Relaxed structures: V12Al3Sn

One point defect at a time was put into V12Al3Sn: Al vacancy (site 1 of 2); V vacancy (site 1 of 5). The perfect cell has 32 atoms. Its lattice was held, and the atoms relaxed.

V12Al3Sn (Pmmm), relaxed in r2SCAN:
{"group": "Pmmm", "cell": {"a": 4.855, "b": 4.864, "c": 9.497}, "sites": [["Al", "1f", 0.5, 0.5, 0], ["Al", "2q", 0, 0, 0.2489], ["Sn", "1h", 0.5, 0.5, 0.5], ["V", "2m", 0, 0.2673, 0], ["V", "2n", 0, 0.2352, 0.5], ["V", "2s", 0.5, 0, 0.1189], ["V", "2s", 0.5, 0, 0.3642], ["V", "4x", 0.2346, 0.5, 0.241]]}

V12Al3Sn (Pmmm), relaxed in PBEsol:
{"group": "Pmmm", "cell": {"a": 4.786, "b": 4.851, "c": 9.475}, "sites": [["Al", "1f", 0.5, 0.5, 0], ["Al", "2q", 0, 0, 0.2482], ["Sn", "1h", 0.5, 0.5, 0.5], ["V", "2i", 0.2686, 0, 0], ["V", "2j", 0.2326, 0, 0.5], ["V", "2r", 0, 0.5, 0.1241], ["V", "2r", 0, 0.5, 0.3617], ["V", "4v", 0.5, 0.2372, 0.2406]]}

A neutral Al vacancy (site 1 of 2) in V12Al3Sn (Pmmm), 32-atom cell, relaxed in r2SCAN:
{"group": "Fmmm", "cell": {"a": 9.71, "b": 9.729, "c": 18.995}, "sites": [["Al", "4a", 0, 0, 0], ["Al", "16j", 0.25, 0.25, 0.1239], ["Sn", "8i", 0, 0, 0.2529], ["V", "16k", 0.25, 0.1337, 0.25], ["V", "16m", 0, 0.2485, 0.1813], ["V", "16m", 0, 0.2489, 0.4441], ["V", "16n", 0.1312, 0, 0.3856], ["V", "16n", 0.1333, 0, 0.1219], ["V", "16o", 0.2493, 0.1147, 0]]}

A neutral Al vacancy (site 1 of 2) in V12Al3Sn (Pmmm), 32-atom cell, relaxed in PBEsol:
{"group": "Fmmm", "cell": {"a": 9.572, "b": 9.702, "c": 18.949}, "sites": [["Al", "4a", 0, 0, 0], ["Al", "16j", 0.25, 0.25, 0.1236], ["Sn", "8i", 0, 0, 0.2538], ["V", "16l", 0.1345, 0.25, 0.25], ["V", "16m", 0, 0.1307, 0.3867], ["V", "16m", 0, 0.1311, 0.1221], ["V", "16n", 0.2467, 0, 0.441], ["V", "16n", 0.2475, 0, 0.1802], ["V", "16o", 0.1138, 0.2493, 0.5]]}

A neutral V vacancy (site 1 of 5) in V12Al3Sn (Pmmm), 32-atom cell, relaxed in r2SCAN:
{"group": "Fmm2", "cell": {"a": 9.71, "b": 18.995, "c": 9.729}, "sites": [["Al", "8c", 0, 0.1215, 0.5017], ["Al", "8c", 0, 0.1268, 0.9946], ["Al", "8d", 0.2456, 0, 0.2527], ["Sn", "8b", 0.25, 0.25, 0.2511], ["V", "4a", 0, 0, 0.1199], ["V", "4a", 0, 0, 0.3691], ["V", "4a", 0, 0, 0.6498], ["V", "8c", 0, 0.2461, 0.3818], ["V", "8c", 0, 0.2475, 0.6176], ["V", "16e", 0.1149, 0.1202, 0.248], ["V", "16e", 0.1225, 0.123, 0.7442], ["V", "16e", 0.2425, 0.0596, 0.5049], ["V", "16e", 0.2454, 0.1812, 0.502]]}

A neutral V vacancy (site 1 of 5) in V12Al3Sn (Pmmm), 32-atom cell, relaxed in PBEsol:
{"group": "Fmm2", "cell": {"a": 9.702, "b": 18.949, "c": 9.572}, "sites": [["Al", "8c", 0, 0.1229, 0.5013], ["Al", "8c", 0, 0.1238, 0.0063], ["Al", "8d", 0.2498, 0, 0.7409], ["Sn", "8b", 0.25, 0.25, 0.2518], ["V", "4a", 0, 0, 0.3521], ["V", "4a", 0, 0, 0.6303], ["V", "4a", 0, 0, 0.8694], ["V", "8c", 0, 0.2484, 0.6192], ["V", "8c", 0, 0.2489, 0.3853], ["V", "16e", 0.117, 0.1198, 0.7532], ["V", "16e", 0.1212, 0.1235, 0.2577], ["V", "16e", 0.2414, 0.0603, 0.4892], ["V", "16e", 0.2473, 0.1801, 0.501]]}
